Mg3Cd2HgTe6 (P3m1)

This crystal was modelled from Mg3Cd2HgS6 (P3m1; itself made from CdS by substitution) by replacing S by Te.

Structure relaxed by r2SCAN in our DFT code. Also run on that structure: the hybrid HSE06 (our DFT code).

Computing times, on virtual CPUs of a shared AMD EPYC server
Method | k-points | One run
r2SCAN (our DFT code) | 6×6×1 | 51 s on 1 CPU
r2SCAN+SOC (our DFT code) | 6×6×1 | 57 s on 4 CPUs
MVS (VASP) | 6×6×1 | not given
B3LYP (VASP) | 4×4×1 | not given
HSE06 (our DFT code) | 4×4×1 | 78 s on 2 CPUs
One run is the wall time to compute the 12-atom cell from scratch, at fixed geometry with those k-points, plus any analysis of its bands, orbitals and charges, which differs between methods.

Spin-orbit coupling is left out of the properties listed below, though the crystal holds Hg and Te. For the thermal conductivity, force constants were fitted to randomly displaced supercells, with k-meshes of their own, for the phonons' Boltzmann equation with three-phonon, four-phonon and isotope scattering. The crystal is perfect, ordered and at its 0 K volume, and conduction and scattering by electrons are left out. With r2SCAN or PBEsol, half of about 90 measured crystals came within a fifth and nine in ten within a factor of 2, not counting the softest and most anharmonic, for which no value is given. A random alloy can conduct several times less than an ordered one, and tens of times less if its masses differ widely. A learned potential lacks long-range dipole forces, and is typically 10 to 25% from DFT.

The crystal is trigonal (P3m1). Its primitive cell in POSCAR format:
Mg3Cd2HgTe6
1.0
4.6091 0 0
-2.3046 3.9916 0
0 0 22.568
Mg Te Cd Hg
3 6 2 1
Direct
0.6667 0.3333 0.9988
0.6667 0.3333 0.3316
0 0 0.8347
0 0 0.2928
0.6667 0.3333 0.1232
0 0 0.6263
0.6667 0.3333 0.4563
0 0 0.9591
0.6667 0.3333 0.7952
0 0 0.1668
0.6667 0.3333 0.669
0 0 0.5002

Band gap (eV): r2SCAN gives 1.03, HSE06 gives 1.41
Formation energy (eV/atom): r2SCAN gives −0.746
Volume per atom (Å³): r2SCAN gives 34.60
Mean lattice thermal conductivity at 300 K (W/(m K)): r2SCAN gives 2.67

In r2SCAN the gap is direct; the valence edge is mainly Te p. MVS in the program VASP disagrees on the band gap, giving 2.16 eV. LDA in the program GPAW disagrees on the band gap, giving 0.55 eV.

At 0 K, r2SCAN finds no imaginary vibration at the zone centre, though PBEsol in the program VASP finds a vibration that is very soft or unstable.